Relaxed structures: Li2GeS3

In Li2GeS3, a fraction x of the Ge atoms was replaced by Si. Every composition used one cell of 12 atoms with 2 of these sites, and the atoms and the lattice relaxed.

Li2GeS3 (started in Imm2), relaxed in LDA (Quantum ESPRESSO):
{"group": "Cm", "cell": {"a": 6.621, "b": 11.299, "c": 3.642, "beta": 123.32}, "sites": [["Ge", "2a", 0.0372, 0, 0.0376], ["Li", "4b", 0.0014, 0.3334, 0.0009], ["S", "2a", 0.2777, 0.5, 0.2784], ["S", "4b", 0.242, 0.1621, 0.242]]}

Li2GeS3 (started in Imm2), relaxed in PBEsol+D3(BJ) (SIESTA):
{"group": "Cm", "cell": {"a": 6.651, "b": 11.36, "c": 3.673, "beta": 123.44}, "sites": [["Ge", "2a", 0.0368, 0, 0.0374], ["Li", "4b", 0.0019, 0.3337, 0.0012], ["S", "2a", 0.274, 0.5, 0.275], ["S", "4b", 0.2436, 0.1633, 0.2436]]}

Li4SiGeS6 (Cm), relaxed in PBEsol (GPAW):
{"group": "Cm", "cell": {"a": 6.737, "b": 11.424, "c": 6.738, "beta": 114.83}, "sites": [["Ge", "2a", 0.4788, 0, 0.521], ["Li", "4b", 0.0005, 0.3332, 0.0039], ["Li", "4b", 0.4972, 0.3363, 0.4984], ["S", "2a", 0.3476, 0, 0.1372], ["S", "2a", 0.3626, 0.5, 0.6529], ["S", "4b", 0.3807, 0.1626, 0.6196], ["S", "4b", 0.3851, 0.3456, 0.1146], ["Si", "2a", 0.4824, 0.5, 0.0179]]}

Li4SiGeS6 (Cm), relaxed in LDA (Quantum ESPRESSO):
{"group": "Cm", "cell": {"a": 6.597, "b": 11.224, "c": 6.598, "beta": 114.1}, "sites": [["Ge", "2a", 0.479, 0, 0.5208], ["Li", "4b", 0.0008, 0.3329, 0.0041], ["Li", "4b", 0.4969, 0.3355, 0.4982], ["S", "2a", 0.3507, 0, 0.1347], ["S", "2a", 0.3651, 0.5, 0.6497], ["S", "4b", 0.3788, 0.1639, 0.6215], ["S", "4b", 0.3836, 0.344, 0.116], ["Si", "2a", 0.4832, 0.5, 0.0172]]}

Li4SiGeS6 (Cm), relaxed in N12 (VASP):
{"group": "Cm", "cell": {"a": 6.675, "b": 11.359, "c": 6.672, "beta": 114.64}, "sites": [["Ge", "2a", 0.4786, 0, 0.5203], ["Li", "4b", 0.0007, 0.332, 0.003], ["Li", "4b", 0.498, 0.3354, 0.499], ["S", "2a", 0.345, 0, 0.1368], ["S", "2a", 0.3623, 0.5, 0.6553], ["S", "4b", 0.3811, 0.1613, 0.6188], ["S", "4b", 0.3854, 0.3471, 0.1149], ["Si", "2a", 0.4821, 0.5, 0.0181]]}

Li4SiGeS6 (Cm), relaxed in r2SCAN (VASP):
{"group": "Cm", "cell": {"a": 6.721, "b": 11.447, "c": 6.719, "beta": 114.41}, "sites": [["Ge", "2a", 0.4788, 0, 0.5209], ["Li", "4b", 0.0003, 0.3325, 0.0043], ["Li", "4b", 0.4977, 0.3357, 0.4983], ["S", "2a", 0.3469, 0, 0.137], ["S", "2a", 0.3625, 0.5, 0.653], ["S", "4b", 0.3811, 0.1614, 0.6194], ["S", "4b", 0.3848, 0.3466, 0.1147], ["Si", "2a", 0.4823, 0.5, 0.0177]]}

Li4SiGeS6 (Cm), relaxed in PBEsol+D3(BJ) (SIESTA):
{"group": "Cm", "cell": {"a": 6.625, "b": 11.276, "c": 6.628, "beta": 114.07}, "sites": [["Ge", "2a", 0.4786, 0, 0.5212], ["Li", "4b", 0.0013, 0.3335, 0.0059], ["Li", "4b", 0.4952, 0.3357, 0.4973], ["S", "2a", 0.3523, 0, 0.133], ["S", "2a", 0.367, 0.5, 0.6483], ["S", "4b", 0.3777, 0.1653, 0.6228], ["S", "4b", 0.3839, 0.3432, 0.1155], ["Si", "2a", 0.4842, 0.5, 0.0162]]}

Li2SiS3 (Imm2), relaxed in PBEsol (GPAW):
{"group": "Imm2", "cell": {"a": 3.575, "b": 11.347, "c": 5.673}, "sites": [["Li", "4d", 0, 0.3355, 0.9968], ["S", "2b", 0, 0.5, 0.7038], ["S", "4d", 0, 0.1562, 0.77], ["Si", "2a", 0, 0, 0.9607]]}

Li2SiS3 (started in Imm2), relaxed in LDA (Quantum ESPRESSO):
{"group": "Cm", "cell": {"a": 6.564, "b": 11.16, "c": 3.537, "beta": 122.59}, "sites": [["Li", "4b", 0.0033, 0.3347, 0.0031], ["S", "2a", 0.2904, 0.5, 0.2907], ["S", "4b", 0.2333, 0.1576, 0.2333], ["Si", "2a", 0.0382, 0, 0.0383]]}
